Relaxed structures: BeCd2Zn5Te8

In BeCd2Zn5Te8, every Te atom was replaced by S or Se. Each began in the structure of BeCd2Zn5Te8, and the atoms and the lattice relaxed within its symmetry.

BeCd2Zn5Te8 (R3m), relaxed in PBEsol:
{"group": "R3m", "cell": {"a": 4.315, "c": 85.3}, "sites": [["Be", "3a", 0, 0, 0.437], ["Cd", "3a", 0, 0, 0.1865], ["Cd", "3a", 0, 0, 0.3144], ["Te", "3a", 0, 0, 0.0956], ["Te", "3a", 0, 0, 0.2191], ["Te", "3a", 0, 0, 0.347], ["Te", "3a", 0, 0, 0.4654], ["Te", "3a", 0, 0, 0.5933], ["Te", "3a", 0, 0, 0.7213], ["Te", "3a", 0, 0, 0.8395], ["Te", "3a", 0, 0, 0.9674], ["Zn", "3a", 0, 0, 0.0648], ["Zn", "3a", 0, 0, 0.5626], ["Zn", "3a", 0, 0, 0.6905], ["Zn", "3a", 0, 0, 0.8089], ["Zn", "3a", 0, 0, 0.9368]]}

BeCd2Zn5S8 (R3m), relaxed in PBEsol:
{"group": "R3m", "cell": {"a": 3.811, "c": 75.781}, "sites": [["Be", "3a", 0, 0, 0.5629], ["Cd", "3a", 0, 0, 0.6851], ["Cd", "3a", 0, 0, 0.8138], ["S", "3a", 0, 0, 0.033], ["S", "3a", 0, 0, 0.1617], ["S", "3a", 0, 0, 0.2781], ["S", "3a", 0, 0, 0.4068], ["S", "3a", 0, 0, 0.5355], ["S", "3a", 0, 0, 0.6522], ["S", "3a", 0, 0, 0.7809], ["S", "3a", 0, 0, 0.9039], ["Zn", "3a", 0, 0, 0.0634], ["Zn", "3a", 0, 0, 0.1921], ["Zn", "3a", 0, 0, 0.3086], ["Zn", "3a", 0, 0, 0.4373], ["Zn", "3a", 0, 0, 0.9345]]}

BeCd2Zn5S8 (R3m), relaxed in r2SCAN:
{"group": "R3m", "cell": {"a": 3.836, "c": 76.357}, "sites": [["Be", "3a", 0, 0, 0.4372], ["Cd", "3a", 0, 0, 0.1862], ["Cd", "3a", 0, 0, 0.3149], ["S", "3a", 0, 0, 0.096], ["S", "3a", 0, 0, 0.2191], ["S", "3a", 0, 0, 0.3479], ["S", "3a", 0, 0, 0.4645], ["S", "3a", 0, 0, 0.5932], ["S", "3a", 0, 0, 0.7219], ["S", "3a", 0, 0, 0.8382], ["S", "3a", 0, 0, 0.9669], ["Zn", "3a", 0, 0, 0.0654], ["Zn", "3a", 0, 0, 0.5627], ["Zn", "3a", 0, 0, 0.6914], ["Zn", "3a", 0, 0, 0.8079], ["Zn", "3a", 0, 0, 0.9366]]}

BeCd2Zn5Se8 (R3m), relaxed in PBEsol:
{"group": "R3m", "cell": {"a": 4.007, "c": 79.481}, "sites": [["Be", "3a", 0, 0, 0.563], ["Cd", "3a", 0, 0, 0.6853], ["Cd", "3a", 0, 0, 0.8137], ["Se", "3a", 0, 0, 0.0328], ["Se", "3a", 0, 0, 0.1613], ["Se", "3a", 0, 0, 0.2783], ["Se", "3a", 0, 0, 0.4068], ["Se", "3a", 0, 0, 0.5352], ["Se", "3a", 0, 0, 0.6525], ["Se", "3a", 0, 0, 0.7809], ["Se", "3a", 0, 0, 0.9041], ["Zn", "3a", 0, 0, 0.0633], ["Zn", "3a", 0, 0, 0.1918], ["Zn", "3a", 0, 0, 0.3089], ["Zn", "3a", 0, 0, 0.4374], ["Zn", "3a", 0, 0, 0.9348]]}

BeCd2Zn5Se8 (R3m), relaxed in r2SCAN:
{"group": "R3m", "cell": {"a": 4.032, "c": 80.043}, "sites": [["Be", "3a", 0, 0, 0.5628], ["Cd", "3a", 0, 0, 0.6853], ["Cd", "3a", 0, 0, 0.8137], ["Se", "3a", 0, 0, 0.0329], ["Se", "3a", 0, 0, 0.1613], ["Se", "3a", 0, 0, 0.2784], ["Se", "3a", 0, 0, 0.4068], ["Se", "3a", 0, 0, 0.5352], ["Se", "3a", 0, 0, 0.6525], ["Se", "3a", 0, 0, 0.7809], ["Se", "3a", 0, 0, 0.9042], ["Zn", "3a", 0, 0, 0.0633], ["Zn", "3a", 0, 0, 0.1917], ["Zn", "3a", 0, 0, 0.3089], ["Zn", "3a", 0, 0, 0.4373], ["Zn", "3a", 0, 0, 0.9348]]}
